Orthorhombic RbKNiAs2 from first principles

The starting structure is that of Rb2NiP2 (Cmcm), with P replaced by As, and the Rb on one of its sites replaced by K.

Method
VASP relaxed the atoms and the lattice in PBE, with PBE PAW potentials (K_sv, Ni_pv, As, Rb_sv), a 520 eV cutoff, Gaussian smearing of 0.1 eV and 4×4×5 k-points along the computed cell's own vectors. The spins are collinear and spin–orbit coupling is left out, so no moment has an orbital part. An atom's moment is the part within a sphere round it, so the atoms' moments needn't add up to the cell's.

Computing times, on virtual CPUs of a shared Intel Xeon server
Method | k-points | Work | Runs | Total CPU time
PBE (VASP) | 4×4×5 | 1 cell of 10 atoms, relaxed | 6 | 4.7 h
A total includes any relaxation, mostly from another method's geometry, and further runs for band edges, spin states, other properties or references, whose cells and meshes can differ.

The PBE formation energy is against the pure elements, each relaxed by the same method, and has no fitted corrections. In a test on known compounds, such values lay typically 0.05 eV per atom from measured enthalpies, and over 0.18 in one case of ten. It doesn't show whether the crystal is stable against other compounds.

Structure
The crystal is orthorhombic, Cmcm (No. 63), with a = 6.667 Å, b = 15.003 Å, c = 5.796 Å. These and the sites are of the conventional cell, and the computed one has 10 atoms.

Element | Site | Position | Spin moment in PBE (μB)
K | 4c | 0, 0.5789, 1/4 | 0.00
Ni | 4a | 0, 0, 0 | 0.00
As | 8g | 0.3161, 0.4049, 1/4 | 0.00
Rb | 4c | 0, 0.2103, 1/4 | 0.00

Results
Net spin moment of the 10-atom cell: PBE gives 0.00 μB
Formation energy: PBE gives −0.405 eV/atom
Volume: PBE gives 28.98 Å³ per atom

In PBE the state given has no atom with a moment of 0.1 μB or more, and no gap or one of under 0.1 eV. Its spins started with sizes of 1.5 μB on Ni. The crystal was first relaxed from a start with parallel spins, and two other patterns of signs were then tried at that geometry. Both ended with much the same moments as the first. An order that wasn't tried may lie lower. The relaxation kept the symmetry of the atoms and their starting spins. Any distortions of under 0.02 Å were then averaged out.